Relaxed structures: Sb4S3Te3

In Sb4S3Te3, every Sb atom was replaced by Ga, As or Bi. Each began in the structure of Sb4S3Te3, and the atoms and the lattice relaxed within its symmetry.

Sb4S3Te3 (C2/m), unstable to distortion according to a learned potential, relaxed in r2SCAN+rVV10:
{"group": "C2/m", "cell": {"a": 20.703, "b": 4.088, "c": 6.944, "beta": 94.3}, "sites": [["S", "2d", 0, 0.5, 0.5], ["S", "4i", 0.1529, 0.5, 0.8542], ["Sb", "4i", 0.0867, 0, 0.6697], ["Sb", "4i", 0.1001, 0.5, 0.1778], ["Te", "2a", 0, 0, 0], ["Te", "4i", 0.1872, 0, 0.3635]]}

Sb4S3Te3 (C2/m), unstable to distortion according to a learned potential, relaxed in rVV10:
{"group": "C2/m", "cell": {"a": 20.545, "b": 4.178, "c": 7.11, "beta": 94.36}, "sites": [["S", "2d", 0, 0.5, 0.5], ["S", "4i", 0.1573, 0.5, 0.8553], ["Sb", "4i", 0.0897, 0, 0.671], ["Sb", "4i", 0.102, 0.5, 0.1772], ["Te", "2a", 0, 0, 0], ["Te", "4i", 0.1908, 0, 0.3647]]}

Ga4S3Te3 (C2/m), unstable to distortion according to a learned potential, relaxed in rVV10:
{"group": "C2/m", "cell": {"a": 19.418, "b": 3.748, "c": 6.941, "beta": 99.47}, "sites": [["Ga", "4i", 0.0877, 0, 0.6515], ["Ga", "4i", 0.1121, 0.5, 0.1206], ["S", "2d", 0, 0.5, 0.5], ["S", "4i", 0.1572, 0.5, 0.83], ["Te", "2a", 0, 0, 0], ["Te", "4i", 0.176, 0, 0.3669]]}

As4S3Te3 (C2/m), unstable to distortion according to a learned potential, relaxed in r2SCAN+rVV10:
{"group": "C2/m", "cell": {"a": 19.965, "b": 3.842, "c": 6.523, "beta": 94.36}, "sites": [["As", "4i", 0.0832, 0, 0.6692], ["As", "4i", 0.0978, 0.5, 0.1677], ["S", "2d", 0, 0.5, 0.5], ["S", "4i", 0.1497, 0.5, 0.8534], ["Te", "2a", 0, 0, 0], ["Te", "4i", 0.1811, 0, 0.3613]]}

As4S3Te3 (C2/m), unstable to distortion according to a learned potential, relaxed in rVV10:
{"group": "C2/m", "cell": {"a": 19.866, "b": 3.94, "c": 6.688, "beta": 94.48}, "sites": [["As", "4i", 0.0865, 0, 0.6708], ["As", "4i", 0.1, 0.5, 0.168], ["S", "2d", 0, 0.5, 0.5], ["S", "4i", 0.1538, 0.5, 0.8548], ["Te", "2a", 0, 0, 0], ["Te", "4i", 0.1849, 0, 0.3625]]}

Bi4S3Te3 (C2/m), relaxed in r2SCAN+rVV10:
{"group": "C2/m", "cell": {"a": 20.934, "b": 4.196, "c": 7.174, "beta": 93.97}, "sites": [["Bi", "4i", 0.0902, 0, 0.6715], ["Bi", "4i", 0.0996, 0.5, 0.181], ["S", "2d", 0, 0.5, 0.5], ["S", "4i", 0.1554, 0.5, 0.8536], ["Te", "2a", 0, 0, 0], ["Te", "4i", 0.1868, 0, 0.3652]]}

Bi4S3Te3 (C2/m), relaxed in rVV10:
{"group": "C2/m", "cell": {"a": 20.697, "b": 4.277, "c": 7.315, "beta": 94.18}, "sites": [["Bi", "4i", 0.0927, 0, 0.6728], ["Bi", "4i", 0.1019, 0.5, 0.182], ["S", "2d", 0, 0.5, 0.5], ["S", "4i", 0.1597, 0.5, 0.8557], ["Te", "2a", 0, 0, 0], ["Te", "4i", 0.1916, 0, 0.3668]]}

Ga4S3Te3 (C2/m), held on the lattice of Sb4S3Te3, relaxed in r2SCAN+rVV10:
{"group": "C2/m", "cell": {"a": 20.7, "b": 4.088, "c": 6.944, "beta": 94.28}, "sites": [["Ga", "4i", 0.0772, 0, 0.6564], ["Ga", "4i", 0.1007, 0.5, 0.1253], ["S", "2d", 0, 0.5, 0.5], ["S", "4i", 0.1359, 0.5, 0.817], ["Te", "2a", 0, 0, 0], ["Te", "4i", 0.1534, 0, 0.3441]]}

Ga4S3Te3 (C2/m), held on the lattice of Sb4S3Te3, relaxed in rVV10:
{"group": "C2/m", "cell": {"a": 20.535, "b": 4.176, "c": 7.112, "beta": 94.33}, "sites": [["Ga", "4i", 0.0791, 0, 0.6499], ["Ga", "4i", 0.1074, 0.5, 0.1158], ["S", "2d", 0, 0.5, 0.5], ["S", "4i", 0.1425, 0.5, 0.8108], ["Te", "2a", 0, 0, 0], ["Te", "4i", 0.1603, 0, 0.3383]]}
